Relaxed structures: TiTa2NbMo4

Films of TiTa2NbMo4 with (11-20) faces were cut to different thicknesses. Each has the bulk's composition, and bare surfaces. Indices refer to the conventional cell of the ordered crystal (R-3m). On the cubic axes of the simpler crystal in which Ti and Nb aren't told apart, (11-20) is of the type {110}. The in-plane lattice was held at the bulk's, and all atoms relaxed.

TiTa2NbMo4 (R-3m), relaxed in PBEsol:
{"group": "R-3m", "cell": {"a": 4.5, "c": 21.985}, "sites": [["Mo", "6c", 0, 0, 0.1248], ["Mo", "6c", 0, 0, 0.3749], ["Nb", "3a", 0, 0, 0], ["Ta", "6c", 0, 0, 0.2485], ["Ti", "3b", 0, 0, 0.5]]}

The (11-20) surface of TiTa2NbMo4 (R-3m), 4.5 Å film, relaxed in r2SCAN:
16
Lattice="7.8309 -0.0003 0 -2.6243 7.4008 0 0 0 15.2502" pbc="T T F"
Nb -1.312 3.7 6.52
Ti 3.915 0 6.551
Mo 6.548 0.913 6.58
Ta 1.32 1.85 6.611
Mo 3.904 2.784 6.578
Mo 1.303 4.617 6.578
Ta 3.887 5.55 6.611
Mo -1.342 6.487 6.58
Ta 5.199 1.85 8.639
Ta 0.008 5.551 8.639
Nb 0 0 8.73
Mo 2.615 0.916 8.672
Mo -0.029 2.787 8.67
Ti 2.603 3.7 8.699
Mo 5.236 4.614 8.67
Mo 2.592 6.484 8.672

The (11-20) surface of TiTa2NbMo4 (R-3m), 4.5 Å film, relaxed in PBEsol:
16
Lattice="7.7756 0.0008 0 -2.6047 7.3455 0 0 0 15.2502" pbc="T T F"
Nb -1.302 3.673 6.522
Ti 3.888 0 6.554
Mo 6.505 0.908 6.598
Ta 1.307 1.835 6.597
Mo 3.872 2.769 6.606
Mo 1.299 4.577 6.606
Ta 3.864 5.512 6.597
Mo -1.334 6.439 6.598
Mo 2.601 0.905 8.645
Mo 2.569 6.442 8.645
Nb 0 0 8.728
Ta 5.167 1.839 8.653
Mo -0.031 2.766 8.652
Ti 2.585 3.673 8.696
Mo 5.202 4.58 8.652
Ta 0.004 5.507 8.653

The (11-20) surface of TiTa2NbMo4 (R-3m), 6.8 Å film, relaxed in r2SCAN:
24
Lattice="7.8309 -0.0003 0 -2.6243 7.4008 0 0 0 17.5004" pbc="T T F"
Mo 6.547 0.935 6.503
Mo 3.926 2.783 6.492
Nb -1.312 3.7 6.51
Mo 1.28 4.618 6.492
Mo -1.34 6.466 6.503
Ti 3.915 0 6.558
Ta 1.335 1.87 6.556
Ta 3.872 5.531 6.556
Nb 0 0 8.75
Mo 2.605 0.938 8.75
Ta 5.209 1.849 8.75
Mo 0.004 2.782 8.75
Ti 2.603 3.7 8.75
Mo 5.203 4.618 8.75
Ta -0.002 5.552 8.75
Mo 2.601 6.463 8.75
Ti 3.915 0 10.942
Ta 1.335 1.87 10.945
Ta 3.872 5.531 10.945
Mo 6.547 0.935 10.997
Mo 3.926 2.783 11.009
Nb -1.312 3.7 10.99
Mo 1.28 4.618 11.009
Mo -1.34 6.466 10.997

The (11-20) surface of TiTa2NbMo4 (R-3m), 6.8 Å film, relaxed in PBEsol:
24
Lattice="7.7756 0.0008 0 -2.6047 7.3455 0 0 0 17.5004" pbc="T T F"
Mo 6.498 0.929 6.528
Mo 3.893 2.765 6.522
Nb -1.302 3.673 6.52
Mo 1.278 4.581 6.522
Mo -1.327 6.417 6.528
Ti 3.888 0 6.561
Ta 1.325 1.848 6.559
Ta 3.846 5.498 6.559
Nb 0 0 8.75
Mo 2.59 0.929 8.75
Ta 5.172 1.838 8.75
Mo 0.005 2.76 8.75
Ti 2.585 3.673 8.75
Mo 5.166 4.586 8.75
Ta -0.001 5.509 8.75
Mo 2.581 6.417 8.75
Ti 3.888 0 10.939
Ta 1.325 1.848 10.941
Ta 3.846 5.498 10.941
Mo 6.498 0.929 10.972
Mo 3.893 2.765 10.978
Nb -1.302 3.673 10.981
Mo 1.278 4.581 10.978
Mo -1.327 6.417 10.972

The (11-20) surface of TiTa2NbMo4 (R-3m), 9.0 Å film, relaxed in r2SCAN:
32
Lattice="7.8309 -0.0003 0 -2.6243 7.4008 0 0 0 19.7506" pbc="T T F"
Mo 6.545 0.933 6.512
Mo 3.92 2.784 6.506
Nb -1.312 3.7 6.527
Mo 1.286 4.616 6.506
Mo -1.338 6.467 6.512
Ti 3.915 0 6.564
Ta 1.322 1.871 6.576
Ta 3.884 5.53 6.576
Nb 0 0 8.739
Mo 2.602 0.93 8.727
Ta 5.193 1.842 8.728
Mo -0.005 2.779 8.728
Ti 2.603 3.7 8.743
Mo 5.212 4.622 8.728
Ta 0.014 5.558 8.728
Mo 2.604 6.47 8.727
Ti 3.915 0 11.008
Mo 6.524 0.921 11.023
Ta 1.326 1.858 11.023
Mo 3.917 2.77 11.023
Nb -1.312 3.7 11.012
Mo 1.29 4.631 11.023
Ta 3.881 5.543 11.023
Mo -1.318 6.479 11.023
Nb 0 0 13.224
Mo 2.598 0.916 13.244
Ta 5.196 1.829 13.174
Mo -0.026 2.767 13.238
Ti 2.603 3.7 13.186
Mo 5.233 4.634 13.238
Ta 0.01 5.571 13.174
Mo 2.608 6.485 13.244

The (11-20) surface of TiTa2NbMo4 (R-3m), 9.0 Å film, relaxed in PBEsol:
32
Lattice="7.7756 0.0008 0 -2.6047 7.3455 0 0 0 19.7506" pbc="T T F"
Mo 6.495 0.926 6.545
Mo 3.89 2.764 6.542
Nb -1.302 3.673 6.545
Mo 1.281 4.582 6.542
Mo -1.324 6.42 6.545
Ti 3.888 0 6.575
Ta 1.313 1.852 6.587
Ta 3.858 5.494 6.587
Nb 0 0 8.746
Mo 2.588 0.923 8.735
Ta 5.158 1.831 8.738
Mo -0.003 2.759 8.737
Ti 2.585 3.673 8.746
Mo 5.174 4.588 8.737
Ta 0.013 5.515 8.738
Mo 2.583 6.423 8.735
Ti 3.888 0 11.004
Mo 6.476 0.915 11.014
Ta 1.315 1.843 11.013
Mo 3.886 2.75 11.016
Nb -1.302 3.673 11.005
Mo 1.285 4.596 11.016
Ta 3.856 5.504 11.013
Mo -1.305 6.431 11.014
Nb 0 0 13.205
Mo 2.583 0.909 13.208
Ta 5.16 1.821 13.163
Mo -0.022 2.747 13.205
Ti 2.585 3.673 13.175
Mo 5.192 4.599 13.205
Ta 0.011 5.525 13.163
Mo 2.588 6.437 13.208

The (11-20) surface of TiTa2NbMo4 (R-3m), 11.3 Å film, relaxed in r2SCAN:
40
Lattice="7.8309 -0.0003 0 -2.6243 7.4008 0 0 0 22.0007" pbc="T T F"
Ti 3.915 0 6.537
Mo 6.547 0.935 6.499
Mo 3.918 2.786 6.489
Nb -1.312 3.7 6.506
Mo 1.289 4.615 6.489
Mo -1.341 6.465 6.499
Ta 1.329 1.867 6.554
Ta 3.878 5.533 6.554
Nb 0 0 8.731
Mo 2.604 0.93 8.717
Ta 5.196 1.843 8.726
Mo -0.005 2.781 8.715
Ti 2.603 3.7 8.734
Mo 5.212 4.619 8.715
Ta 0.011 5.557 8.726
Mo 2.602 6.471 8.717
Ti 3.915 0 11
Mo 6.529 0.929 11
Ta 1.337 1.862 11
Mo 3.916 2.777 11
Nb -1.312 3.7 11
Mo 1.29 4.623 11
Ta 3.87 5.539 11
Mo -1.322 6.471 11
Nb 0 0 13.269
Mo 2.604 0.93 13.284
Ta 5.196 1.843 13.274
Mo -0.005 2.781 13.286
Ti 2.603 3.7 13.267
Mo 5.212 4.619 13.286
Ta 0.011 5.557 13.274
Mo 2.602 6.471 13.284
Ta 1.329 1.867 15.447
Ta 3.878 5.533 15.447
Ti 3.915 0 15.464
Mo 6.547 0.935 15.502
Mo 3.918 2.786 15.512
Nb -1.312 3.7 15.495
Mo 1.289 4.615 15.512
Mo -1.341 6.465 15.502

The (11-20) surface of TiTa2NbMo4 (R-3m), 11.3 Å film, relaxed in PBEsol:
40
Lattice="7.7756 0.0008 0 -2.6047 7.3455 0 0 0 22.0007" pbc="T T F"
Mo 6.496 0.927 6.542
Mo 3.887 2.766 6.535
Nb -1.302 3.673 6.537
Mo 1.284 4.58 6.535
Mo -1.325 6.419 6.542
Ti 3.888 0 6.558
Ta 1.319 1.847 6.576
Ta 3.852 5.499 6.576
Nb 0 0 8.748
Mo 2.59 0.923 8.731
Ta 5.161 1.831 8.745
Mo -0.002 2.76 8.73
Ti 2.585 3.673 8.748
Mo 5.173 4.586 8.73
Ta 0.01 5.516 8.745
Mo 2.581 6.424 8.731
Ti 3.888 0 11
Mo 6.48 0.921 11
Ta 1.325 1.847 11
Mo 3.886 2.756 11
Nb -1.302 3.673 11
Mo 1.285 4.59 11
Ta 3.846 5.5 11
Mo -1.309 6.425 11
Nb 0 0 13.253
Mo 2.59 0.923 13.269
Ta 5.161 1.831 13.255
Mo -0.002 2.76 13.271
Ti 2.585 3.673 13.253
Mo 5.173 4.586 13.271
Ta 0.01 5.516 13.255
Mo 2.581 6.424 13.269
Ti 3.888 0 15.443
Ta 1.319 1.847 15.425
Ta 3.852 5.499 15.425
Mo 6.496 0.927 15.458
Mo 3.887 2.766 15.465
Nb -1.302 3.673 15.463
Mo 1.284 4.58 15.465
Mo -1.325 6.419 15.458
